Monoclinic Hf2Ti2CN from first principles

The starting structure is that of Ti2N (P4_2/mnm), with 1/2 of the N replaced by C and 1/2 of the Ti replaced by Hf in one ordered arrangement.

We optimised the atoms and lattice with plane-wave PBE in VASP, keeping the symmetry. For comparison we relaxed it with the machine-learned potential PET-OMAD-S.

Computing times, on virtual CPUs of a shared server
Method | k-points | One run
PBE (VASP) | 7×11×7 | 2.9 min on 1 CPU
TPSS (VASP) | 7×11×7 | 2.7 min on 4 CPUs
PET-OMAD-S | n/a | under 1 s on 1 CPU
One run is the wall time to compute the 6-atom cell from scratch, at fixed geometry with those k-points, plus any analysis of its bands, orbitals and charges, which differs between methods.

The density of states is a broadened average over interpolated bands, and can be 20% or more from the value at the Fermi level itself. The formation energy's elemental references include diamond-cubic C. The k-mesh alone can make changes of about 3% in the density of states, so its trend here is hardly resolved.

{"space_group": "Pm (No. 6)", "abc_angstrom": [5.191, 3.206, 5.192], "angles": [90, 90.03, 90], "sites": [["C", "1b", 0.5223, 0.5, 0.4953], ["N", "1a", 0.9797, 0, 0.9967], ["Ti", "1b", 0.8018, 0.5, 0.7962], ["Ti", "1a", 0.699, 0, 0.2934], ["Hf", "1b", 0.1974, 0.5, 0.2085], ["Hf", "1a", 0.2998, 0, 0.7099]]}

Property | Method and value
Formation energy (eV/atom) | PBE gives −0.958, PET-OMAD-S gives −1.042
Bulk modulus (GPa) | PBE gives 186, PET-OMAD-S gives 181
Density of states within 0.4 eV of E_F (states/eV per atom) | PBE gives 0.57
Shear modulus (GPa) | PBE gives 108, PET-OMAD-S gives 118

At 0 K, PBE finds no imaginary vibration at the zone centre.